Relaxed structures: Eu2STe

In Eu2STe, every Eu atom was replaced by Sr, Cd or Ba. Each began in the structure of Eu2STe, and the atoms and the lattice relaxed within its symmetry.

Ba2STe (R-3m), held on the lattice of Eu2STe, relaxed in PBEsol (VASP):
{"group": "R-3m", "cell": {"a": 4.252, "c": 21.143}, "sites": [["Ba", "6c", 0, 0, 0.241], ["S", "3b", 0, 0, 0.5], ["Te", "3a", 0, 0, 0]]}
